Relaxed structures: Mg2Sc3Cu

In Mg2Sc3Cu, every Sc atom was replaced by Zr or Hf. Each began in the structure of Mg2Sc3Cu, and the atoms and the lattice relaxed within its symmetry.

Mg2Zr3Cu (P4/mmm), relaxed in PBEsol:
{"group": "P4/mmm", "cell": {"a": 3.021, "c": 13.06}, "sites": [["Cu", "1d", 0.5, 0.5, 0.5], ["Mg", "2h", 0.5, 0.5, 0.1789], ["Zr", "1a", 0, 0, 0], ["Zr", "2g", 0, 0, 0.3614]]}

Mg2Hf3Cu (P4/mmm), relaxed in PBEsol:
{"group": "P4/mmm", "cell": {"a": 3.006, "c": 12.901}, "sites": [["Cu", "1d", 0.5, 0.5, 0.5], ["Hf", "1a", 0, 0, 0], ["Hf", "2g", 0, 0, 0.3615], ["Mg", "2h", 0.5, 0.5, 0.1787]]}
